Relaxed structures: Sr2TiTaO6

In Sr2TiTaO6, every Sr atom was replaced by Ca, Ba or Pb. Each began in the structure of Sr2TiTaO6, and the atoms and the lattice relaxed within its symmetry.

Ca2TiTaO6 (P4/mmm), held on the lattice of Sr2TiTaO6, relaxed in PBEsol (Quantum ESPRESSO):
{"group": "P4/mmm", "cell": {"a": 3.962, "c": 7.932}, "sites": [["Ca", "2h", 0.5, 0.5, 0.2172], ["O", "2e", 0, 0.5, 0.5], ["O", "2f", 0, 0.5, 0], ["O", "2g", 0, 0, 0.2489], ["Ta", "1b", 0, 0, 0.5], ["Ti", "1a", 0, 0, 0]]}
